Relaxed structures: Pd5Ge

In Pd5Ge, every Pd atom was replaced by Zn or Pt. Each began in the structure of Pd5Ge, and the atoms and the lattice relaxed within its symmetry.

Pd5Ge (C2/m), relaxed in PBEsol:
{"group": "C2/m", "cell": {"a": 8.956, "b": 4.219, "c": 5.36, "beta": 120.32}, "sites": [["Ge", "2c", 0, 0, 0.5], ["Pd", "2a", 0, 0, 0], ["Pd", "4i", 0.1446, 0.5, 0.7938], ["Pd", "4i", 0.1886, 0.5, 0.3236]]}

Pd5Ge (C2/m), relaxed in HSE03:
{"group": "C2/m", "cell": {"a": 9.006, "b": 4.277, "c": 5.395, "beta": 120.41}, "sites": [["Ge", "2c", 0, 0, 0.5], ["Pd", "2a", 0, 0, 0], ["Pd", "4i", 0.1416, 0.5, 0.7908], ["Pd", "4i", 0.1931, 0.5, 0.3261]]}

Zn5Ge (C2/m), relaxed in HSE03:
{"group": "C2/m", "cell": {"a": 8.51, "b": 3.948, "c": 6.136, "beta": 110.87}, "sites": [["Ge", "2c", 0, 0, 0.5], ["Zn", "2a", 0, 0, 0], ["Zn", "4i", 0.1627, 0.5, 0.3218], ["Zn", "4i", 0.1695, 0.5, 0.8443]]}

Zn5Ge (C2/m), relaxed in HSE06:
{"group": "C2/m", "cell": {"a": 8.495, "b": 3.941, "c": 6.138, "beta": 110.97}, "sites": [["Ge", "2c", 0, 0, 0.5], ["Zn", "2a", 0, 0, 0], ["Zn", "4i", 0.1628, 0.5, 0.3218], ["Zn", "4i", 0.1694, 0.5, 0.8444]]}

Pt5Ge (C2/m), relaxed in PBEsol:
{"group": "C2/m", "cell": {"a": 8.753, "b": 4.099, "c": 5.515, "beta": 113.89}, "sites": [["Ge", "2c", 0, 0, 0.5], ["Pt", "2a", 0, 0, 0], ["Pt", "4i", 0.1433, 0.5, 0.8036], ["Pt", "4i", 0.1908, 0.5, 0.3214]]}

Pt5Ge (C2/m), relaxed in HSE03:
{"group": "C2/m", "cell": {"a": 8.818, "b": 4.116, "c": 5.543, "beta": 114.74}, "sites": [["Ge", "2c", 0, 0, 0.5], ["Pt", "2a", 0, 0, 0], ["Pt", "4i", 0.1398, 0.5, 0.8004], ["Pt", "4i", 0.193, 0.5, 0.3219]]}

Pt5Ge (C2/m), relaxed in HSE06:
{"group": "C2/m", "cell": {"a": 8.776, "b": 4.048, "c": 5.617, "beta": 113.79}, "sites": [["Ge", "2c", 0, 0, 0.5], ["Pt", "2a", 0, 0, 0], ["Pt", "4i", 0.1384, 0.5, 0.8051], ["Pt", "4i", 0.1954, 0.5, 0.3231]]}

Zn5Ge (C2/m), held on the lattice of Pd5Ge, relaxed in PBEsol:
{"group": "C2/m", "cell": {"a": 8.957, "b": 4.219, "c": 5.36, "beta": 120.32}, "sites": [["Ge", "2c", 0, 0, 0.5], ["Zn", "2a", 0, 0, 0], ["Zn", "4i", 0.1605, 0.5, 0.3154], ["Zn", "4i", 0.1744, 0.5, 0.8308]]}

Zn5Ge (C2/m), held on the lattice of Pd5Ge, relaxed in r2SCAN:
{"group": "C2/m", "cell": {"a": 9.025, "b": 4.254, "c": 5.405, "beta": 120.33}, "sites": [["Ge", "2c", 0, 0, 0.5], ["Zn", "2a", 0, 0, 0], ["Zn", "4i", 0.1605, 0.5, 0.3074], ["Zn", "4i", 0.1737, 0.5, 0.8237]]}

Zn5Ge (C2/m), held on the lattice of Pd5Ge, relaxed in HSE03:
{"group": "C2/m", "cell": {"a": 9.005, "b": 4.278, "c": 5.394, "beta": 120.4}, "sites": [["Ge", "2c", 0, 0, 0.5], ["Zn", "2a", 0, 0, 0], ["Zn", "4i", 0.1618, 0.5, 0.3141], ["Zn", "4i", 0.1721, 0.5, 0.8276]]}

Zn5Ge (C2/m), held on the lattice of Pd5Ge, relaxed in HSE06:
{"group": "C2/m", "cell": {"a": 8.987, "b": 4.279, "c": 5.388, "beta": 120.28}, "sites": [["Ge", "2c", 0, 0, 0.5], ["Zn", "2a", 0, 0, 0], ["Zn", "4i", 0.1616, 0.5, 0.3136], ["Zn", "4i", 0.1721, 0.5, 0.8274]]}
